Relaxed structures: Co3Ni2Si10

In Co3Ni2Si10, one Si atom in 30 (site 5 of 5) was replaced by Al, Zn or Bi. All runs used one cell of 45 atoms, in which the atoms and the lattice relaxed.

Al substituting for Si (site 5 of 5) in Co3Ni2Si10 (C2/m), 1 in 30, relaxed in PBEsol:
45
Lattice="5.6639 -3.27 0.0025 5.6608 3.2648 0.0012 -1.8829 1.0871 15.4153" pbc="T T T"
Si 1.891 -1.092 0.761
Si 5.664 -1.093 0.764
Si 3.776 2.176 0.763
Co 1.888 1.086 1.55
Co 3.776 -2.18 1.553
Co 5.664 1.087 1.551
Si -0.001 0 2.254
Si 3.776 -0.001 2.255
Si 7.55 -0.005 2.256
Si 3.775 -2.18 3.815
Si 1.889 1.084 3.812
Si 5.667 1.087 3.813
Ni -0.004 0.002 4.613
Ni 3.782 0.001 4.615
Ni 7.551 -0.011 4.616
Si 1.889 -1.091 5.395
Si 5.664 -1.093 5.426
Si 3.775 2.176 5.424
Si -0.001 0.001 6.966
Si 3.783 -0.001 6.967
Si 7.553 -0.011 6.969
Co 1.89 -1.091 7.639
Co 5.666 -1.093 7.705
Co 3.777 2.175 7.704
Si 3.772 -2.178 8.454
Si 1.889 1.081 8.453
Si 5.669 1.089 8.454
Al 1.892 -1.092 9.997
Si 5.667 -1.094 9.993
Si 3.778 2.174 9.992
Ni 3.825 -2.208 10.817
Ni 1.89 1.14 10.816
Ni 5.619 1.058 10.817
Si 0.028 -0.016 11.608
Si 3.752 -0.018 11.61
Si 7.552 0.025 11.611
Si 3.787 -2.187 13.16
Si 1.892 1.093 13.159
Si 5.66 1.08 13.161
Co 0.009 -0.005 13.879
Co 3.774 -0.007 13.881
Co 7.553 0 13.882
Si 1.89 -1.091 14.663
Si 5.666 -1.094 14.662
Si 3.777 2.175 14.661

Zn substituting for Si (site 5 of 5) in Co3Ni2Si10 (C2/m), 1 in 30, relaxed in PBEsol:
45
Lattice="5.6576 -3.2664 0.0041 5.6577 3.2665 0.0021 -1.8774 1.0839 15.4271" pbc="T T T"
Si 1.888 -1.09 0.757
Si 5.657 -1.09 0.762
Si 3.773 2.179 0.76
Co 1.887 1.087 1.549
Co 3.771 -2.177 1.557
Co 5.66 1.089 1.551
Si 0 0 2.257
Si 3.774 0 2.259
Si 7.544 -0.002 2.261
Si 3.77 -2.176 3.818
Si 1.888 1.082 3.813
Si 5.664 1.09 3.815
Ni -0.005 0.003 4.615
Ni 3.783 0.004 4.617
Ni 7.546 -0.011 4.619
Si 1.889 -1.091 5.393
Si 5.66 -1.091 5.438
Si 3.775 2.176 5.436
Si -0.004 0.003 6.971
Si 3.785 0.003 6.974
Si 7.548 -0.013 6.976
Co 1.89 -1.091 7.61
Co 5.662 -1.092 7.718
Co 3.776 2.175 7.716
Si 3.755 -2.168 8.477
Si 1.89 1.062 8.475
Si 5.683 1.099 8.477
Zn 1.891 -1.092 10.016
Si 5.663 -1.093 10.002
Si 3.778 2.175 10
Ni 3.849 -2.222 10.838
Ni 5.592 1.043 10.837
Ni 1.892 1.169 10.835
Si 0.05 -0.029 11.61
Si 3.734 -0.029 11.612
Si 7.55 0.047 11.614
Si 3.791 -2.189 13.167
Si 1.894 1.098 13.165
Si 5.654 1.078 13.167
Co 0.017 -0.01 13.889
Co 3.77 -0.009 13.893
Co 7.551 0.007 13.895
Si 1.893 -1.093 14.679
Si 5.665 -1.093 14.672
Si 3.779 2.174 14.669

Bi substituting for Si (site 5 of 5) in Co3Ni2Si10 (C2/m), 1 in 30, relaxed in PBEsol:
45
Lattice="5.7009 -3.2914 -0.0096 5.6989 3.2879 -0.0048 -1.9201 1.1086 15.5815" pbc="T T T"
Si 1.901 -1.097 0.803
Si 5.699 -1.098 0.8
Si 3.799 2.193 0.805
Co 3.799 -2.193 1.58
Co 1.898 1.095 1.578
Co 5.7 1.097 1.573
Si -0.002 0.001 2.271
Si 3.8 0.001 2.267
Si 7.598 -0.003 2.262
Si 3.793 -2.19 3.835
Si 1.897 1.093 3.836
Si 5.701 1.098 3.831
Ni -0.012 0.007 4.632
Ni 3.805 0.007 4.627
Ni 7.595 -0.011 4.622
Si 1.896 -1.094 5.371
Si 5.695 -1.095 5.428
Si 3.794 2.195 5.433
Si -0.003 0.002 6.968
Si 3.785 0.001 6.961
Si 7.591 0.01 6.957
Co 1.892 -1.092 7.599
Co 5.69 -1.093 7.729
Co 3.79 2.198 7.734
Si 3.863 -2.23 8.417
Si 5.615 1.057 8.416
Si 1.89 1.188 8.421
Bi 1.885 -1.088 10.081
Si 5.686 -1.09 10.06
Si 3.785 2.2 10.065
Ni 3.892 -2.247 10.964
Ni 5.575 1.04 10.963
Ni 1.885 1.231 10.968
Si 7.581 -0.029 11.849
Si -0.048 0.028 11.857
Si 3.814 0.028 11.853
Si 3.785 -2.185 13.355
Si 1.881 1.111 13.36
Si 5.677 1.104 13.355
Co -0.011 0.007 14.084
Co 3.773 0.006 14.08
Co 7.58 0.018 14.075
Si 1.88 -1.086 14.865
Si 5.68 -1.088 14.85
Si 3.78 2.204 14.855
